Computed properties of Ir3Ag2Cu (P3m1)

Ir3Ag2Cu was modelled from Co3Ag2Cu (P3m1; itself made from Co by substitution) by replacing Co by Ir.

Method
The geometry is from PBE (VASP, 500 eV cutoff) under symmetry constraints. Values from the machine-learned potential PET-OMat-S follow a separate relaxation.

Computing times, on virtual CPUs of a shared server
Method | k-points | One run
PBE (VASP) | 14×14×1 | not given
r2SCAN (GPAW) | 14×14×1 | 10 min on 8 CPUs
PET-OMat-S | n/a | under 1 s on 1 CPU
One run is the wall time to compute the 12-atom cell from scratch, at fixed geometry with those k-points, plus any analysis of its bands, orbitals and charges, which differs between methods.

The density of states is a broadened average over interpolated bands, and can be 20% or more from the value at the Fermi level itself.

Properties
Formation energy (eV/atom): PBE gives 0.204, PET-OMat-S gives 0.198
Volume per atom (Å³): PBE gives 15.16, PET-OMat-S gives 15.10
Bulk modulus (GPa): PET-OMat-S gives 188
Density of states within 0.4 eV of E_F (states/eV per atom): PBE gives 0.89

It has no band gap in PBE, and the states at the Fermi level are mainly Ir d.

Stability
At 0 K, PET-OMat-S finds no imaginary vibration in a supercell of 48 atoms. In PBE it is unstable against its elements.

Structure
The crystal is trigonal (P3m1). Its primitive cell in POSCAR format:
Ir3Ag2Cu
1.0
-1.3778 2.3863 0
-1.3778 -2.3863 0
0 0 27.6578
Ir Cu Ag
6 2 4
Direct
0.3333 0.6667 0.0386
0.3333 0.6667 0.3785
0.6667 0.3333 0.4562
0.6667 0.3333 0.6338
0.3333 0.6667 0.7125
0.6667 0.3333 0.792
0.3333 0.6667 0.2079
0.3333 0.6667 0.869
0.6667 0.3333 0.1267
0.6667 0.3333 0.2893
0.3333 0.6667 0.5451
0.6667 0.3333 0.9503